Relaxed structures: Ti2Fe3As2

Superlattices of Ti2Fe3As2 and Hf2Fe3As2 were built with (0001) interfaces. Each has n planes of Ti and then n of Hf, and n was varied. Indices refer to the conventional cell of the ordered crystal (R3m). Each stands free: its atoms and lattice relaxed, so the two kinds of layer share one in-plane lattice. The two pure crystals are given unstrained, in the same structure.

Ti2Fe3As2 (R3m), relaxed in HSE06 (VASP):
{"group": "R3m", "cell": {"a": 3.969, "c": 19.348}, "sites": [["As", "3a", 0, 0, 0.2589], ["As", "3a", 0, 0, 0.7496], ["Fe", "3a", 0, 0, 0.1286], ["Fe", "3a", 0, 0, 0.3836], ["Fe", "3a", 0, 0, 0.8766], ["Ti", "3a", 0, 0, 0.0003], ["Ti", "3a", 0, 0, 0.511]]}

HfTiFe3As2 (R3m), 1 + 1 superlattice, relaxed in PBEsol (VASP):
{"group": "R3m", "cell": {"a": 4.032, "c": 19.906}, "sites": [["As", "3a", 0, 0, 0.2546], ["As", "3a", 0, 0, 0.7526], ["Fe", "3a", 0, 0, 0.1301], ["Fe", "3a", 0, 0, 0.3865], ["Fe", "3a", 0, 0, 0.8743], ["Hf", "3a", 0, 0, 0.0002], ["Ti", "3a", 0, 0, 0.5103]]}

HfTiFe3As2 (R3m), 1 + 1 superlattice, relaxed in r2SCAN (VASP):
{"group": "R3m", "cell": {"a": 4.048, "c": 20.009}, "sites": [["As", "3a", 0, 0, 0.2477], ["As", "3a", 0, 0, 0.7452], ["Fe", "3a", 0, 0, 0.1257], ["Fe", "3a", 0, 0, 0.6134], ["Fe", "3a", 0, 0, 0.87], ["Hf", "3a", 0, 0, 0.9996], ["Ti", "3a", 0, 0, 0.49]]}

HfTiFe3As2 (R3m), 2 + 2 superlattice, relaxed in HSE06 (VASP):
{"group": "R3m", "cell": {"a": 4.037, "c": 39.543}, "sites": [["As", "3a", 0, 0, 0.1224], ["As", "3a", 0, 0, 0.3709], ["As", "3a", 0, 0, 0.6277], ["As", "3a", 0, 0, 0.8705], ["Fe", "3a", 0, 0, 0.0612], ["Fe", "3a", 0, 0, 0.3104], ["Fe", "3a", 0, 0, 0.4334], ["Fe", "3a", 0, 0, 0.5622], ["Fe", "3a", 0, 0, 0.8052], ["Fe", "3a", 0, 0, 0.9386], ["Hf", "3a", 0, 0, 0.2459], ["Hf", "3a", 0, 0, 0.4983], ["Ti", "3a", 0, 0, 0.0013], ["Ti", "3a", 0, 0, 0.7434]]}

HfTiFe3As2 (R3m), 2 + 2 superlattice, relaxed in PBEsol (VASP):
{"group": "R3m", "cell": {"a": 4.047, "c": 39.648}, "sites": [["As", "3a", 0, 0, 0.122], ["As", "3a", 0, 0, 0.3711], ["As", "3a", 0, 0, 0.6274], ["As", "3a", 0, 0, 0.8707], ["Fe", "3a", 0, 0, 0.0612], ["Fe", "3a", 0, 0, 0.3107], ["Fe", "3a", 0, 0, 0.4333], ["Fe", "3a", 0, 0, 0.5617], ["Fe", "3a", 0, 0, 0.8055], ["Fe", "3a", 0, 0, 0.9388], ["Hf", "3a", 0, 0, 0.246], ["Hf", "3a", 0, 0, 0.4983], ["Ti", "3a", 0, 0, 0.0014], ["Ti", "3a", 0, 0, 0.7433]]}

HfTiFe3As2 (R3m), 2 + 2 superlattice, relaxed in r2SCAN (VASP):
{"group": "R3m", "cell": {"a": 4.064, "c": 39.825}, "sites": [["As", "3a", 0, 0, 0.1222], ["As", "3a", 0, 0, 0.3711], ["As", "3a", 0, 0, 0.6273], ["As", "3a", 0, 0, 0.8707], ["Fe", "3a", 0, 0, 0.0612], ["Fe", "3a", 0, 0, 0.3105], ["Fe", "3a", 0, 0, 0.4334], ["Fe", "3a", 0, 0, 0.5619], ["Fe", "3a", 0, 0, 0.8055], ["Fe", "3a", 0, 0, 0.9387], ["Hf", "3a", 0, 0, 0.246], ["Hf", "3a", 0, 0, 0.4983], ["Ti", "3a", 0, 0, 0.0013], ["Ti", "3a", 0, 0, 0.7434]]}

Hf2Fe3As2 (R3m), relaxed in PBEsol (VASP):
{"group": "R3m", "cell": {"a": 4.116, "c": 20.115}, "sites": [["As", "3a", 0, 0, 0.2485], ["As", "3a", 0, 0, 0.7421], ["Fe", "3a", 0, 0, 0.1236], ["Fe", "3a", 0, 0, 0.6164], ["Fe", "3a", 0, 0, 0.8722], ["Hf", "3a", 0, 0, 0.4893], ["Hf", "3a", 0, 0, 0.9994]]}

Hf2Fe3As2 (R3m), relaxed in r2SCAN (VASP):
{"group": "R3m", "cell": {"a": 4.13, "c": 20.213}, "sites": [["As", "3a", 0, 0, 0.2582], ["As", "3a", 0, 0, 0.7512], ["Fe", "3a", 0, 0, 0.1277], ["Fe", "3a", 0, 0, 0.3839], ["Fe", "3a", 0, 0, 0.8763], ["Hf", "3a", 0, 0, 0.0007], ["Hf", "3a", 0, 0, 0.5106]]}
